Relaxed structures: Zr2Fe

Films of Zr2Fe with (101) faces were cut to different thicknesses. Each has the bulk's composition, and bare surfaces. The in-plane lattice was held at the bulk's, and all atoms relaxed.

The (101) surface of Zr2Fe (I4/mcm), 4.2 Å film, relaxed in PBEsol (VASP):
6
Lattice="5.2013 0.0001 0 -1.5339 4.97 0 0 0 15.6755" pbc="T T F"
Zr 3.447 2.562 6.54
Fe 0.599 3.305 7.025
Zr 1.015 0.678 7.132
Zr 2.053 4.734 8.544
Fe 2.469 2.107 8.65
Zr -0.379 2.85 9.135

The (101) surface of Zr2Fe (I4/mcm), 6.3 Å film, relaxed in PBEsol (VASP):
9
Lattice="5.2013 0.0001 0 -1.5339 4.97 0 0 0 17.7598" pbc="T T F"
Zr 3.448 2.622 6.586
Fe 0.627 3.185 6.966
Zr 1.071 0.694 7.128
Zr 2.126 4.827 8.558
Fe 2.333 2.184 8.88
Zr -0.281 2.766 9.202
Zr 1.281 0.539 10.632
Fe 3.793 0.848 10.793
Zr 2.423 3.378 11.174

The (101) surface of Zr2Fe (I4/mcm), 8.3 Å film, relaxed in PBEsol (VASP):
12
Lattice="5.2013 0.0001 0 -1.5339 4.97 0 0 0 19.8441" pbc="T T F"
Zr 3.541 2.564 6.534
Fe 0.675 3.184 6.966
Zr 1.085 0.674 7.138
Zr 2.141 4.702 8.55
Fe 2.443 2.042 8.754
Zr -0.303 2.683 9.213
Zr 1.238 0.466 10.632
Fe 3.693 1.106 11.09
Zr 2.461 3.417 11.294
Zr -0.151 2.475 12.706
Fe -1.274 4.934 12.878
Zr 2.595 0.584 13.31

The (101) surface of Zr2Fe (I4/mcm), 10.4 Å film, relaxed in PBEsol (VASP):
15
Lattice="5.2013 0.0001 0 -1.5339 4.97 0 0 0 21.9284" pbc="T T F"
Zr 3.483 2.59 6.56
Fe 0.701 3.178 6.957
Zr 1.071 0.681 7.134
Zr 2.141 4.745 8.566
Fe 2.435 2.046 8.784
Zr -0.273 2.716 9.195
Zr 1.255 0.499 10.646
Fe 3.806 0.97 10.964
Zr 2.575 3.363 11.282
Zr -0.057 2.556 12.734
Fe -1.496 4.947 13.145
Zr 2.704 0.491 13.362
Zr 2.803 3.241 14.794
Fe 0.097 3.624 14.972
Zr 0.248 1.139 15.368
